SnAg3Au3In5 (P3m1)

SnAg3Au3In5 was derived from PdNi3Au3In5 (P3m1; itself made from NiIn by substitution) by replacing Ni by Ag, then replacing Pd by Sn.

Structure relaxed by r2SCAN in our DFT code. Relaxed separately: PBEsol (our DFT code), the machine-learned potential PET-OMat-S and the hybrid HSEsol (our DFT code).

Computing times, on virtual CPUs of a shared AMD EPYC server
Method | k-points | One run
r2SCAN (our DFT code) | 6×6×3 | 72 s on 1 CPU
r2SCAN (VASP) | 6×6×3 | not given
PBEsol (our DFT code) | 6×6×3 | 37 s on 1 CPU
r2SCAN (our DFT code, second run) | 6×6×3 | 48 s on 1 CPU
HSE06 (our DFT code) | 6×6×3 | 59 s on 8 CPUs
HSEsol (our DFT code) | 6×6×3 | 59 s on 8 CPUs
PET-OMat-S | n/a | under 1 s on 1 CPU
One run is the wall time to compute the 12-atom cell from scratch, at fixed geometry with those k-points, plus any analysis of its bands, orbitals and charges, which differs between methods.

HSEsol tends to make a metal's bands too wide and its moments too large, so a GGA is often nearer to measurement. HSEsol is HSE06's screened hybrid on PBEsol in place of PBE. The density of states is a broadened average over interpolated bands, and can be 20% or more from the value at the Fermi level itself.

Property | Method and value
Formation energy (eV/atom) | r2SCAN gives −0.053, PBEsol gives −0.061, PET-OMat-S gives −0.075
Volume per atom (Å³) | r2SCAN gives 22.71, PBEsol gives 22.13, PET-OMat-S gives 23.81, HSEsol gives 21.96
Bulk modulus (GPa) | PET-OMat-S gives 57
Density of states within 0.4 eV of E_F (states/eV per atom) | r2SCAN gives 0.40, PBEsol gives 0.41, HSEsol gives 0.36

It has no band gap in r2SCAN. It has none in HSE06 or HSEsol either. With 8×8×4 k-points in place of 6×6×3, r2SCAN gives a density of states within 0.4 eV of E_F of 0.36 states/eV per atom.

At 0 K, PET-OMat-S finds no imaginary vibration in a supercell of 48 atoms.

The crystal is trigonal, P3m1 (No. 156), with a = 5.717 Å, c = 9.630 Å. Its sites are Ag 3d (0.1662, 0.3323, 0.505); Sn 1b (1/3, 2/3, 0.249); In 1a (0, 0, 0.250), 1c (2/3, 1/3, 0.086), 1b (1/3, 2/3, 0.752), 1a (0, 0, 0.752), 1c (2/3, 1/3, 0.406); Au 3d (0.1662, 0.3324, 0.996).